Relaxed structures: Ni2In

The crystal structure of Ni2In was changed from P63/mmc to Cmcm, P-3m1 or Fd-3m. The composition was held, and the atoms and the lattice relaxed within each structure's symmetry.

Ni2In (P63/mmc), unstable to distortion according to a learned potential, relaxed in WC (Quantum ESPRESSO):
{"group": "P6_3/mmc", "cell": {"a": 4.249, "c": 5.165}, "sites": [["In", "2d", "1/3", "2/3", 0.75], ["Ni", "2a", 0, 0, 0], ["Ni", "2c", "1/3", "2/3", 0.25]]}

Ni2In (P63/mmc), unstable to distortion according to a learned potential, relaxed in mBEEF (VASP):
{"group": "P6_3/mmc", "cell": {"a": 4.261, "c": 5.18}, "sites": [["In", "2d", "1/3", "2/3", 0.75], ["Ni", "2a", 0, 0, 0], ["Ni", "2c", "1/3", "2/3", 0.25]]}

Ni2In (Cmcm), relaxed in PBEsol (VASP):
{"group": "Cmcm", "cell": {"a": 3.563, "b": 11.519, "c": 3.899}, "sites": [["In", "4c", 0, 0.4053, 0.75], ["Ni", "4c", 0, 0.0903, 0.75], ["Ni", "4c", 0, 0.2523, 0.25]]}

Ni2In (Cmcm), relaxed in mBEEF (VASP):
{"group": "Cmcm", "cell": {"a": 3.584, "b": 11.553, "c": 3.881}, "sites": [["In", "4c", 0, 0.4048, 0.75], ["Ni", "4c", 0, 0.0894, 0.75], ["Ni", "4c", 0, 0.2524, 0.25]]}

Ni2In (P-3m1), unstable to distortion according to a learned potential, relaxed in PBEsol (VASP):
{"group": "P-3m1", "cell": {"a": 4.208, "c": 5.211}, "sites": [["In", "2d", "1/3", "2/3", 0.6932], ["Ni", "1a", 0, 0, 0], ["Ni", "1b", 0, 0, 0.5], ["Ni", "2d", "1/3", "2/3", 0.1755]]}

Ni2In (P-3m1), unstable to distortion according to a learned potential, relaxed in mBEEF (VASP):
{"group": "P-3m1", "cell": {"a": 4.223, "c": 5.213}, "sites": [["In", "2d", "1/3", "2/3", 0.6943], ["Ni", "1a", 0, 0, 0], ["Ni", "1b", 0, 0, 0.5], ["Ni", "2d", "1/3", "2/3", 0.1776]]}

Ni2In (Fd-3m), relaxed in r2SCAN (VASP):
{"group": "Fd-3m", "origin": 2, "cell": {"a": 6.885}, "sites": [["In", "8b", 0.125, 0.125, 0.625], ["Ni", "16c", 0, 0, 0]]}

Ni2In (Fd-3m), relaxed in PBEsol (VASP):
{"group": "Fd-3m", "origin": 2, "cell": {"a": 6.857}, "sites": [["In", "8b", 0.125, 0.125, 0.625], ["Ni", "16c", 0, 0, 0]]}

Ni2In (Fd-3m), relaxed in WC (Quantum ESPRESSO):
{"group": "Fd-3m", "origin": 2, "cell": {"a": 6.864}, "sites": [["In", "8b", 0.125, 0.125, 0.625], ["Ni", "16c", 0, 0, 0]]}

Ni2In (Fd-3m), relaxed in mBEEF (VASP):
{"group": "Fd-3m", "origin": 2, "cell": {"a": 6.86}, "sites": [["In", "8b", 0.125, 0.125, 0.625], ["Ni", "16c", 0, 0, 0]]}
